Pd2Ni2AgIn5 (P3m1)

The starting structure is that of Ni2In3 (P-3m1), with 1/2 of the Ni replaced by Pd and 1/6 of the In replaced by Ag in one ordered arrangement.

Method
Structure relaxed by r2SCAN in our DFT code. Also run on that structure: the hybrid HSE06 (our DFT code). Relaxed separately: PBEsol (our DFT code).

Computing times, on virtual CPUs of a shared AMD EPYC server
Method | k-points | One run
r2SCAN (our DFT code) | 9×9×3 | 97 s on 1 CPU
r2SCAN (VASP) | 9×9×3 | not given
PBEsol (our DFT code) | 9×9×3 | 58 s on 1 CPU
r2SCAN+rVV10 (our DFT code) | 9×9×3 | 46 s on 1 CPU
HSE06 (our DFT code) | 9×9×3 | 78 s on 8 CPUs
One run is the wall time to compute the 10-atom cell from scratch, at fixed geometry with those k-points, plus any analysis of its bands, orbitals and charges, which differs between methods.

The properties listed below are for a state with no moment on Ni. HSE06 tends to make a metal's bands too wide and its moments too large, so a GGA is often nearer to measurement. The density of states is a broadened average over interpolated bands, and can be 20% or more from the value at the Fermi level itself.

Structure
The crystal is trigonal (P3m1). Its primitive cell in JSON:
{"lattice_angstrom": [[4.4354, 0.0, 0.0], [-2.2177, 3.8412, 0.0], [0.0, 0.0, 10.8794]], "species": ["Ni", "Ni", "Pd", "Pd", "Ag", "In", "In", "In", "In", "In"], "fractional": [[0.0, 0.0, 0.4259], [0.0, 0.0, 0.9355], [0.6667, 0.3333, 0.0722], [0.6667, 0.3333, 0.5683], [0.0, 0.0, 0.6858], [0.0, 0.0, 0.1801], [0.6667, 0.3333, 0.3242], [0.3333, 0.6667, 0.9827], [0.6667, 0.3333, 0.8158], [0.3333, 0.6667, 0.5096]]}

Properties
Property | Method and value
Formation energy (eV/atom) | r2SCAN gives −0.286, PBEsol gives −0.260
Volume per atom (Å³) | r2SCAN gives 18.54, PBEsol gives 18.19
Bulk modulus (GPa) | PBEsol gives 112
Density of states at E_F (states/eV per atom) | r2SCAN gives 0.41, HSE06 gives 0.33, PBEsol gives 0.42
Shear modulus (GPa) | PBEsol gives 40

It has no band gap in r2SCAN. It has none in HSE06 either.

Stability
At 0 K, PBEsol finds no imaginary vibration at the zone centre.